Hexagonal MgNi6As3P from first principles

MgNi6As3P was modelled from MgFe6As4 (P-6m2) by replacing Fe by Ni, then replacing 25% of the As by P in an ordered pattern.

Method
Structure relaxed by r2SCAN in the program VASP. Relaxed separately: the machine-learned potential MACE-MPA-0.

Computing times, on virtual CPUs of a shared Intel Xeon server
Method | k-points | One run
r2SCAN (VASP) | 6×6×10 | not given
r2SCAN-L (VASP) | 6×6×10 | not given
MACE-MPA-0 | n/a | under 1 s on 1 CPU
PBEsol+DMFT (w2dynamics) | 10×6×6 | 9.9 min on 8 CPUs
One run is the wall time to compute the 11-atom cell from scratch, at fixed geometry with those k-points, plus any analysis of its bands, orbitals and charges, which differs between methods. DMFT's k-points and times are for primitive cells, which can have fewer atoms, and one run covers its bands and all the iterations of its loop.

The properties listed below are for a state with no moment on Ni. The formation energy's elemental references include orthorhombic P. The density of states is a broadened average over interpolated bands, and can be 20% or more from the value at the Fermi level itself.

Properties
Formation energy (eV/atom): r2SCAN gives −0.390, MACE-MPA-0 gives −0.373
Volume per atom (Å³): r2SCAN gives 12.87, MACE-MPA-0 gives 13.12
Bulk modulus (GPa): MACE-MPA-0 gives 138
Density of states within 0.4 eV of E_F (states/eV per atom): r2SCAN gives 0.54

It has no band gap in r2SCAN, and the states at the Fermi level are mainly Ni d. Dynamical mean-field theory (PBEsol+DMFT in w2dynamics; U = 8.5 eV and J = 0.93 eV on Ni d; a static U of 2 eV on As p and 2 eV on P p) describes the paramagnet at 600 K. Such results depend on U and J, and some true Mott insulators stay metals. The paramagnet is a Fermi liquid. It has a mass enhancement of 1.3 and no large unscreened d moment.

Stability
At 0 K, MACE-MPA-0 finds no imaginary vibration in a supercell of 22 atoms. Its r2SCAN energy of mixing from MgNi6As4 and MgNi6P4 in the P-6m2 structure is −8 meV/atom.

Structure
The crystal is hexagonal (P-6m2). Its primitive cell in POSCAR format:
MgNi6As3P
1.0
6.8121 0 0
-3.406 5.8994 0
0 0 3.5223
Mg Ni P As
1 6 1 3
Direct
0 0 0
0.5319 0.4681 0
0.9361 0.4681 0
0.5319 0.0639 0
0.2058 0.7942 0.5
0.5885 0.7942 0.5
0.2058 0.4115 0.5
0.3333 0.6667 0
0.8182 0.1818 0.5
0.3635 0.1818 0.5
0.8182 0.6365 0.5